Relaxed structures: CoGe

Films of CoGe with (110) faces were cut to different thicknesses. Each has the bulk's composition, and bare surfaces. The in-plane lattice was held at the bulk's, and all atoms relaxed.

The (110) surface of CoGe (Pm-3m), 6.1 Å film, spin-polarized, relaxed in PBEsol (VASP):
6
Lattice="2.8827 0 0 0 4.0767 0 0 0 17.0768" pbc="T T F"
Ge 0 2.038 6.361
Co 1.441 0 6.686
Ge 0 0 8.538
Co 1.441 2.038 8.538
Co 1.441 0 10.391
Ge 0 2.038 10.716

The (110) surface of CoGe (Pm-3m), 8.2 Å film, spin-polarized, relaxed in PBEsol (VASP):
8
Lattice="2.8827 0 0 0 4.0767 0 0 0 19.1151" pbc="T T F"
Ge 0 2.038 6.366
Co 1.441 0 6.704
Ge 0 0 8.54
Co 1.441 2.038 8.592
Co 1.441 0 10.523
Ge 0 2.038 10.575
Co 1.441 2.038 12.411
Ge 0 0 12.75

The (110) surface of CoGe (Pm-3m), 10.2 Å film, spin-polarized, relaxed in PBEsol (VASP):
10
Lattice="2.8827 0 0 0 4.0767 0 0 0 21.1535" pbc="T T F"
Ge 0 2.038 6.361
Co 1.441 0 6.696
Ge 0 0 8.541
Co 1.441 2.038 8.598
Co 1.441 0 10.577
Ge 0 2.038 10.577
Ge 0 0 12.612
Co 1.441 2.038 12.555
Co 1.441 0 14.458
Ge 0 2.038 14.792

The (110) surface of CoGe (Pm-3m), 12.2 Å film, spin-polarized, relaxed in PBEsol (VASP):
12
Lattice="2.8827 0 0 0 4.0767 0 0 0 23.1919" pbc="T T F"
Ge 0 2.038 6.355
Co 1.441 0 6.699
Ge 0 0 8.541
Co 1.441 2.038 8.611
Co 1.441 0 10.596
Ge 0 2.038 10.574
Ge 0 0 12.617
Co 1.441 2.038 12.596
Co 1.441 0 14.581
Ge 0 2.038 14.651
Co 1.441 2.038 16.493
Ge 0 0 16.836
